Relaxed structures: NbAuAl

One point defect at a time was put into NbAuAl: Nb vacancy; Au vacancy. The perfect cell has 36 atoms. Its lattice was held, and the atoms relaxed.

A neutral Nb vacancy in NbAuAl (P63/mmc), 36-atom cell, relaxed in r2SCAN (VASP):
{"group": "P-31m", "cell": {"a": 7.68, "c": 11.753}, "sites": [["Al", "6k", 0, 0.3232, 0.8893], ["Al", "6k", 0, 0.3308, 0.3738], ["Au", "6k", 0, 0.3356, 0.1309], ["Au", "6k", 0, 0.3369, 0.6228], ["Nb", "1b", 0, 0, 0.5], ["Nb", "2c", "1/3", "2/3", 0], ["Nb", "2d", "1/3", "2/3", 0.5], ["Nb", "2e", 0, 0, 0.2518], ["Nb", "4h", "1/3", "2/3", 0.2476]]}

A neutral Nb vacancy in NbAuAl (P63/mmc), 36-atom cell, relaxed in PBEsol (Quantum ESPRESSO):
{"group": "P-31m", "cell": {"a": 7.645, "c": 11.659}, "sites": [["Al", "6k", 0, 0.3232, 0.8883], ["Al", "6k", 0, 0.3313, 0.3743], ["Au", "6k", 0, 0.3363, 0.6235], ["Au", "6k", 0, 0.3364, 0.1309], ["Nb", "1b", 0, 0, 0.5], ["Nb", "2c", "1/3", "2/3", 0], ["Nb", "2d", "1/3", "2/3", 0.5], ["Nb", "2e", 0, 0, 0.252], ["Nb", "4h", "1/3", "2/3", 0.2478]]}

A neutral Au vacancy in NbAuAl (P63/mmc), 36-atom cell, relaxed in r2SCAN (VASP):
{"group": "P-62m", "cell": {"a": 7.68, "c": 11.753}, "sites": [["Al", "2e", 0, 0, 0.2666], ["Al", "3f", 0, 0.3083, 0], ["Al", "3g", 0, 0.3302, 0.5], ["Al", "4h", "1/3", "2/3", 0.2476], ["Au", "1b", 0, 0, 0.5], ["Au", "2c", "1/3", "2/3", 0], ["Au", "2d", "1/3", "2/3", 0.5], ["Au", "6i", 0, 0.3277, 0.2428], ["Nb", "6i", 0, 0.6584, 0.3766], ["Nb", "6i", 0, 0.6649, 0.1206]]}

A neutral Au vacancy in NbAuAl (P63/mmc), 36-atom cell, relaxed in PBEsol (Quantum ESPRESSO):
{"group": "P-62m", "cell": {"a": 7.645, "c": 11.659}, "sites": [["Al", "2e", 0, 0, 0.2596], ["Al", "3f", 0, 0.3028, 0], ["Al", "3g", 0, 0.3307, 0.5], ["Al", "4h", "1/3", "2/3", 0.2488], ["Au", "1b", 0, 0, 0.5], ["Au", "2c", "1/3", "2/3", 0], ["Au", "2d", "1/3", "2/3", 0.5], ["Au", "6i", 0, 0.3287, 0.2445], ["Nb", "6i", 0, 0.6605, 0.3762], ["Nb", "6i", 0, 0.6622, 0.1215]]}
